Relaxed structures: Pb3C2Ge

Hydrostatic pressure was applied to Pb3C2Ge. The atoms and the lattice relaxed at each pressure.

Pb3C2Ge (P3m1), unstable to distortion according to a learned potential, relaxed in PBEsol (Quantum ESPRESSO):
{"group": "P3m1", "cell": {"a": 3.694, "c": 22.21}, "sites": [["C", "1a", 0, 0, 0.0159], ["C", "1b", "1/3", "2/3", 0.1535], ["C", "1c", "2/3", "1/3", 0.2919], ["C", "1c", "2/3", "1/3", 0.8784], ["Ge", "1a", 0, 0, 0.4809], ["Ge", "1b", "1/3", "2/3", 0.7157], ["Pb", "1a", 0, 0, 0.1183], ["Pb", "1a", 0, 0, 0.622], ["Pb", "1b", "1/3", "2/3", 0.2562], ["Pb", "1b", "1/3", "2/3", 0.8418], ["Pb", "1c", "2/3", "1/3", 0.3946], ["Pb", "1c", "2/3", "1/3", 0.9807]]}

Pb3C2Ge (P3m1), at 1 GPa, relaxed in PBEsol (Quantum ESPRESSO):
{"group": "P3m1", "cell": {"a": 3.673, "c": 22.111}, "sites": [["C", "1a", 0, 0, 0.0158], ["C", "1b", "1/3", "2/3", 0.1536], ["C", "1c", "2/3", "1/3", 0.2923], ["C", "1c", "2/3", "1/3", 0.8779], ["Ge", "1a", 0, 0, 0.4827], ["Ge", "1b", "1/3", "2/3", 0.7152], ["Pb", "1a", 0, 0, 0.1182], ["Pb", "1a", 0, 0, 0.6213], ["Pb", "1b", "1/3", "2/3", 0.2564], ["Pb", "1b", "1/3", "2/3", 0.841], ["Pb", "1c", "2/3", "1/3", 0.3952], ["Pb", "1c", "2/3", "1/3", 0.9803]]}

Pb3C2Ge (P3m1), at 2 GPa, relaxed in PBEsol (Quantum ESPRESSO):
{"group": "P3m1", "cell": {"a": 3.654, "c": 22.023}, "sites": [["C", "1a", 0, 0, 0.0155], ["C", "1b", "1/3", "2/3", 0.1537], ["C", "1c", "2/3", "1/3", 0.2925], ["C", "1c", "2/3", "1/3", 0.8774], ["Ge", "1a", 0, 0, 0.4844], ["Ge", "1b", "1/3", "2/3", 0.7148], ["Pb", "1a", 0, 0, 0.1181], ["Pb", "1a", 0, 0, 0.6212], ["Pb", "1b", "1/3", "2/3", 0.2565], ["Pb", "1b", "1/3", "2/3", 0.8402], ["Pb", "1c", "2/3", "1/3", 0.3957], ["Pb", "1c", "2/3", "1/3", 0.9798]]}

Pb3C2Ge (P3m1), at 3 GPa, relaxed in PBEsol (Quantum ESPRESSO):
{"group": "P3m1", "cell": {"a": 3.636, "c": 21.944}, "sites": [["C", "1a", 0, 0, 0.0154], ["C", "1b", "1/3", "2/3", 0.1538], ["C", "1c", "2/3", "1/3", 0.2928], ["C", "1c", "2/3", "1/3", 0.8771], ["Ge", "1a", 0, 0, 0.4855], ["Ge", "1b", "1/3", "2/3", 0.7145], ["Pb", "1a", 0, 0, 0.118], ["Pb", "1a", 0, 0, 0.621], ["Pb", "1b", "1/3", "2/3", 0.2566], ["Pb", "1b", "1/3", "2/3", 0.8397], ["Pb", "1c", "2/3", "1/3", 0.3961], ["Pb", "1c", "2/3", "1/3", 0.9795]]}
